Relaxed structures: Au2SrSnO4

Biaxial strain was applied to Au2SrSnO4 in the (10-10) plane. Positive strain is tensile. The atoms and the rest of the lattice relaxed, so that the only stress is the imposed one.

Au2SrSnO4 (P-3m1), unstable to distortion according to a learned potential, relaxed in LDA (VASP):
{"group": "P-3m1", "cell": {"a": 3.535, "c": 12.188}, "sites": [["Au", "2d", "1/3", "2/3", 0.2605], ["O", "2d", "1/3", "2/3", 0.104], ["O", "2d", "1/3", "2/3", 0.4268], ["Sn", "1b", 0, 0, 0.5], ["Sr", "1a", 0, 0, 0]]}

Au2SrSnO4 (P-3m1), +1.2% biaxial strain in the (10-10) plane, relaxed in LDA (VASP):
{"group": "C2/m", "cell": {"a": 6.016, "b": 3.578, "c": 12.333, "beta": 90.55}, "sites": [["Au", "4i", 0.1649, 0.5, 0.2601], ["O", "4i", 0.1642, 0.5, 0.1049], ["O", "4i", 0.1644, 0.5, 0.4253], ["Sn", "2c", 0, 0, 0.5], ["Sr", "2a", 0, 0, 0]]}

Au2SrSnO4 (P-3m1), +2.4% biaxial strain in the (10-10) plane, relaxed in LDA (VASP):
{"group": "C2/m", "cell": {"a": 5.903, "b": 3.62, "c": 12.48, "beta": 90.65}, "sites": [["Au", "4i", 0.1624, 0.5, 0.2595], ["O", "4i", 0.1593, 0.5, 0.1057], ["O", "4i", 0.1629, 0.5, 0.4238], ["Sn", "2c", 0, 0, 0.5], ["Sr", "2a", 0, 0, 0]]}

Au2SrSnO4 (P-3m1), +3.6% biaxial strain in the (10-10) plane, relaxed in LDA (VASP):
{"group": "C2/m", "cell": {"a": 5.79, "b": 3.663, "c": 12.625, "beta": 90.79}, "sites": [["Au", "4i", 0.1595, 0.5, 0.2589], ["O", "4i", 0.1545, 0.5, 0.1064], ["O", "4i", 0.1608, 0.5, 0.4224], ["Sn", "2c", 0, 0, 0.5], ["Sr", "2a", 0, 0, 0]]}

Au2SrSnO4 (P-3m1), +3.6% biaxial strain in the (10-10) plane, other dimensions held, relaxed in LDA (VASP):
{"group": "C2/m", "cell": {"a": 6.123, "b": 3.663, "c": 12.626, "beta": 90.0}, "sites": [["Au", "4i", 0.1649, 0.5, 0.2592], ["O", "4i", 0.1621, 0.5, 0.106], ["O", "4i", 0.1665, 0.5, 0.4223], ["Sn", "2c", 0, 0, 0.5], ["Sr", "2a", 0, 0, 0]]}
